Relaxed structures: FePt2Ni

In FePt2Ni, every Pt atom was replaced by Mn or Co. Each began in the structure of FePt2Ni, and the atoms and the lattice relaxed within its symmetry.

FeMn2Ni (P4/mmm), relaxed in LDA (VASP):
{"group": "P4/mmm", "cell": {"a": 3.381, "c": 3.46}, "sites": [["Fe", "1a", 0, 0, 0], ["Mn", "2e", 0, 0.5, 0.5], ["Ni", "1c", 0.5, 0.5, 0]]}

FeCo2Ni (P4/mmm), spin-polarized, relaxed in LDA (VASP):
{"group": "P4/mmm", "cell": {"a": 3.44, "c": 3.429}, "sites": [["Co", "2e", 0, 0.5, 0.5], ["Fe", "1a", 0, 0, 0], ["Ni", "1c", 0.5, 0.5, 0]]}

FeMn2Ni (P4/mmm), held on the lattice of FePt2Ni, spin-polarized, relaxed in LDA (VASP):
{"group": "P4/mmm", "cell": {"a": 3.788, "c": 3.59}, "sites": [["Fe", "1a", 0, 0, 0], ["Mn", "2e", 0, 0.5, 0.5], ["Ni", "1c", 0.5, 0.5, 0]]}
